Computed properties of Au2AgSn2 (I41/amd)

This crystal was derived from Li2AgSn2 (I41/amd) by replacing Li by Au.

The geometry is from PBEsol (VASP, 520 eV cutoff) under symmetry constraints. Values from the machine-learned potential SevenNet-0 follow a separate relaxation.

Computing times, on virtual CPUs of a shared server
Method | k-points | One run
PBEsol (VASP) | 7×7×7 | 3.8 min on 2 CPUs
revTPSS (VASP) | 7×7×7 | 3.2 min on 4 CPUs
SevenNet-0 | n/a | under 1 s on 1 CPU
One run is the wall time to compute the 10-atom cell from scratch, at fixed geometry with those k-points, plus any analysis of its bands, orbitals and charges, which differs between methods.

The cell's proportions changed by 30% as it relaxed. A machine-learned potential finds that this structure, once disturbed, distorts and gains at least 20 meV per atom. The density of states is a broadened average over interpolated bands, and can be 20% or more from the value at the Fermi level itself.

Method | Formation energy (eV/atom) | Volume per atom (Å³) | Density of states at E_F (states/eV per atom)
PBEsol | −0.029 | 21.74 | 0.35
SevenNet-0 | −0.063 | 23.38 | n/a

It has no band gap in PBEsol.

At 0 K, SevenNet-0 finds it unstable, with imaginary vibration at the zone centre (down to 29i cm⁻¹).

The crystal is tetragonal (I41/amd). Its primitive cell in fractional coordinates:
a, b, c = 5.067, 5.067, 9.195 Å; α, β, γ = 106°, 74°, 90°
Au 0.3324 0.6676 0.3351
Au 0.0824 0.4176 0.8351
Au 0.4176 0.0824 0.1649
Au 0.6676 0.3324 0.6649
Ag 0.25 0.25 0.5
Ag 0.5 0.5 0
Sn 0.8297 0.1703 0.3405
Sn 0.5797 0.9203 0.8405
Sn 0.9203 0.5797 0.1595
Sn 0.1703 0.8297 0.6595